Relaxed structures: TaNbRu2

Biaxial strain was applied to TaNbRu2 in the (001) plane. Positive strain is tensile. The atoms and the rest of the lattice relaxed, so that the only stress is the imposed one.

TaNbRu2 (P4/mmm), relaxed in optB88-vdW (VASP):
{"group": "P4/mmm", "cell": {"a": 3.063, "c": 6.87}, "sites": [["Nb", "1c", 0.5, 0.5, 0], ["Ru", "2g", 0, 0, 0.2698], ["Ta", "1d", 0.5, 0.5, 0.5]]}

TaNbRu2 (P4/mmm), -1.6% biaxial strain in the (001) plane, relaxed in PBEsol (GPAW):
{"group": "P4/mmm", "cell": {"a": 2.983, "c": 6.913}, "sites": [["Nb", "1c", 0.5, 0.5, 0], ["Ru", "2g", 0, 0, 0.2659], ["Ta", "1d", 0.5, 0.5, 0.5]]}

TaNbRu2 (P4/mmm), -1.6% biaxial strain in the (001) plane, relaxed in optB88-vdW (VASP):
{"group": "P4/mmm", "cell": {"a": 3.014, "c": 7.009}, "sites": [["Nb", "1c", 0.5, 0.5, 0], ["Ru", "2g", 0, 0, 0.269], ["Ta", "1d", 0.5, 0.5, 0.5]]}

TaNbRu2 (P4/mmm), -0.8% biaxial strain in the (001) plane, relaxed in PBEsol (GPAW):
{"group": "P4/mmm", "cell": {"a": 3.007, "c": 6.837}, "sites": [["Nb", "1c", 0.5, 0.5, 0], ["Ru", "2g", 0, 0, 0.2663], ["Ta", "1d", 0.5, 0.5, 0.5]]}

TaNbRu2 (P4/mmm), -0.8% biaxial strain in the (001) plane, relaxed in optB88-vdW (VASP):
{"group": "P4/mmm", "cell": {"a": 3.039, "c": 6.939}, "sites": [["Nb", "1c", 0.5, 0.5, 0], ["Ru", "2g", 0, 0, 0.2695], ["Ta", "1d", 0.5, 0.5, 0.5]]}

TaNbRu2 (P4/mmm), +0.8% biaxial strain in the (001) plane, relaxed in PBEsol (GPAW):
{"group": "P4/mmm", "cell": {"a": 3.056, "c": 6.703}, "sites": [["Nb", "1c", 0.5, 0.5, 0], ["Ru", "2g", 0, 0, 0.2665], ["Ta", "1d", 0.5, 0.5, 0.5]]}

TaNbRu2 (P4/mmm), +0.8% biaxial strain in the (001) plane, relaxed in optB88-vdW (VASP):
{"group": "P4/mmm", "cell": {"a": 3.088, "c": 6.806}, "sites": [["Nb", "1c", 0.5, 0.5, 0], ["Ru", "2g", 0, 0, 0.2696], ["Ta", "1d", 0.5, 0.5, 0.5]]}

TaNbRu2 (P4/mmm), +1.6% biaxial strain in the (001) plane, relaxed in PBEsol (GPAW):
{"group": "P4/mmm", "cell": {"a": 3.08, "c": 6.647}, "sites": [["Nb", "1c", 0.5, 0.5, 0], ["Ru", "2g", 0, 0, 0.2666], ["Ta", "1d", 0.5, 0.5, 0.5]]}

TaNbRu2 (P4/mmm), +1.6% biaxial strain in the (001) plane, relaxed in optB88-vdW (VASP):
{"group": "P4/mmm", "cell": {"a": 3.112, "c": 6.746}, "sites": [["Nb", "1c", 0.5, 0.5, 0], ["Ru", "2g", 0, 0, 0.2695], ["Ta", "1d", 0.5, 0.5, 0.5]]}

TaNbRu2 (P4/mmm), +1.6% biaxial strain in the (001) plane, other dimensions held, relaxed in PBEsol (GPAW):
{"group": "P4/mmm", "cell": {"a": 3.08, "c": 6.77}, "sites": [["Nb", "1c", 0.5, 0.5, 0], ["Ru", "2g", 0, 0, 0.2682], ["Ta", "1d", 0.5, 0.5, 0.5]]}

TaNbRu2 (P4/mmm), +1.6% biaxial strain in the (001) plane, other dimensions held, relaxed in optB88-vdW (VASP):
{"group": "P4/mmm", "cell": {"a": 3.112, "c": 6.87}, "sites": [["Nb", "1c", 0.5, 0.5, 0], ["Ru", "2g", 0, 0, 0.2712], ["Ta", "1d", 0.5, 0.5, 0.5]]}
